Relaxed structures: Pb6SeS5

Biaxial strain was applied to Pb6SeS5 in the (010) plane. Positive strain is tensile. Indices refer to the conventional cell of the ordered crystal (C2/m). On the cubic axes of the simpler crystal in which Se and S aren't told apart, (010) is of the type {110}. The atoms and the rest of the lattice relaxed, so that the only stress is the imposed one.

Pb6SeS5 (C2/m), relaxed in LDA (CP2K):
{"group": "C2/m", "cell": {"a": 7.154, "b": 12.388, "c": 7.153, "beta": 109.49}, "sites": [["Pb", "4i", 0.2453, 0, 0.2539], ["Pb", "8j", 0.2459, 0.1697, 0.7473], ["S", "2c", 0, 0, 0.5], ["S", "4g", 0, 0.1676, 0], ["S", "4h", 0, 0.3361, 0.5], ["Se", "2b", 0, 0.5, 0]]}

Pb6SeS5 (C2/m), -1.5% biaxial strain in the (010) plane, relaxed in PBE (VASP):
{"group": "C2/m", "cell": {"a": 7.29, "b": 12.972, "c": 7.291, "beta": 109.5}, "sites": [["Pb", "4i", 0.2453, 0.5, 0.7549], ["Pb", "8j", 0.2461, 0.3302, 0.2477], ["S", "2b", 0, 0.5, 0], ["S", "4g", 0, 0.1639, 0], ["S", "4h", 0, 0.332, 0.5], ["Se", "2c", 0, 0, 0.5]]}

Pb6SeS5 (C2/m), -1.5% biaxial strain in the (010) plane, relaxed in LDA (CP2K):
{"group": "C2/m", "cell": {"a": 7.047, "b": 12.549, "c": 7.046, "beta": 109.49}, "sites": [["Pb", "4i", 0.2451, 0.5, 0.754], ["Pb", "8j", 0.2461, 0.3303, 0.2472], ["S", "2b", 0, 0.5, 0], ["S", "4g", 0, 0.1637, 0], ["S", "4h", 0, 0.3322, 0.5], ["Se", "2c", 0, 0, 0.5]]}

Pb6SeS5 (C2/m), -0.75% biaxial strain in the (010) plane, relaxed in PBE (VASP):
{"group": "C2/m", "cell": {"a": 7.346, "b": 12.897, "c": 7.347, "beta": 109.5}, "sites": [["Pb", "4i", 0.2454, 0, 0.2549], ["Pb", "8j", 0.246, 0.1698, 0.7478], ["S", "2c", 0, 0, 0.5], ["S", "4g", 0, 0.1679, 0], ["S", "4h", 0, 0.3359, 0.5], ["Se", "2b", 0, 0.5, 0]]}

Pb6SeS5 (C2/m), -0.75% biaxial strain in the (010) plane, relaxed in LDA (CP2K):
{"group": "C2/m", "cell": {"a": 7.101, "b": 12.471, "c": 7.099, "beta": 109.49}, "sites": [["Pb", "4i", 0.2452, 0.5, 0.7539], ["Pb", "8j", 0.246, 0.3303, 0.2472], ["S", "2b", 0, 0.5, 0], ["S", "4g", 0, 0.1638, 0], ["S", "4h", 0, 0.3324, 0.5], ["Se", "2c", 0, 0, 0.5]]}

Pb6SeS5 (C2/m), +0.75% biaxial strain in the (010) plane, relaxed in PBE (VASP):
{"group": "C2/m", "cell": {"a": 7.457, "b": 12.754, "c": 7.458, "beta": 109.5}, "sites": [["Pb", "4i", 0.2456, 0.5, 0.7547], ["Pb", "8j", 0.2457, 0.3302, 0.2478], ["S", "2b", 0, 0.5, 0], ["S", "4g", 0, 0.1644, 0], ["S", "4h", 0, 0.3325, 0.5], ["Se", "2c", 0, 0, 0.5]]}

Pb6SeS5 (C2/m), +0.75% biaxial strain in the (010) plane, relaxed in LDA (CP2K):
{"group": "C2/m", "cell": {"a": 7.208, "b": 12.31, "c": 7.207, "beta": 109.49}, "sites": [["Pb", "4i", 0.2454, 0, 0.2539], ["Pb", "8j", 0.2458, 0.1697, 0.7473], ["S", "2c", 0, 0, 0.5], ["S", "4g", 0, 0.1675, 0], ["S", "4h", 0, 0.336, 0.5], ["Se", "2b", 0, 0.5, 0]]}

Pb6SeS5 (C2/m), +1.5% biaxial strain in the (010) plane, relaxed in PBE (VASP):
{"group": "C2/m", "cell": {"a": 7.512, "b": 12.685, "c": 7.514, "beta": 109.5}, "sites": [["Pb", "4i", 0.2458, 0.5, 0.7546], ["Pb", "8j", 0.2455, 0.3302, 0.2478], ["S", "2b", 0, 0.5, 0], ["S", "4g", 0, 0.1645, 0], ["S", "4h", 0, 0.3326, 0.5], ["Se", "2c", 0, 0, 0.5]]}

Pb6SeS5 (C2/m), +1.5% biaxial strain in the (010) plane, relaxed in LDA (CP2K):
{"group": "C2/m", "cell": {"a": 7.262, "b": 12.238, "c": 7.26, "beta": 109.49}, "sites": [["Pb", "4i", 0.2455, 0, 0.2539], ["Pb", "8j", 0.2456, 0.1697, 0.7474], ["S", "2c", 0, 0, 0.5], ["S", "4g", 0, 0.1674, 0], ["S", "4h", 0, 0.3359, 0.5], ["Se", "2b", 0, 0.5, 0]]}

Pb6SeS5 (C2/m), +1.5% biaxial strain in the (010) plane, other dimensions held, relaxed in PBE (VASP):
{"group": "C2/m", "cell": {"a": 7.512, "b": 12.825, "c": 7.514, "beta": 109.5}, "sites": [["Pb", "4i", 0.2459, 0.5, 0.7552], ["Pb", "8j", 0.2458, 0.3302, 0.2481], ["S", "2b", 0, 0.5, 0], ["S", "4g", 0, 0.1645, 0], ["S", "4h", 0, 0.3324, 0.5], ["Se", "2c", 0, 0, 0.5]]}

Pb6SeS5 (C2/m), +1.5% biaxial strain in the (010) plane, other dimensions held, relaxed in LDA (CP2K):
{"group": "C2/m", "cell": {"a": 7.262, "b": 12.389, "c": 7.26, "beta": 109.49}, "sites": [["Pb", "4i", 0.2456, 0, 0.2542], ["Pb", "8j", 0.2459, 0.1697, 0.7476], ["S", "2c", 0, 0, 0.5], ["S", "4g", 0, 0.1675, 0], ["S", "4h", 0, 0.3359, 0.5], ["Se", "2b", 0, 0.5, 0]]}
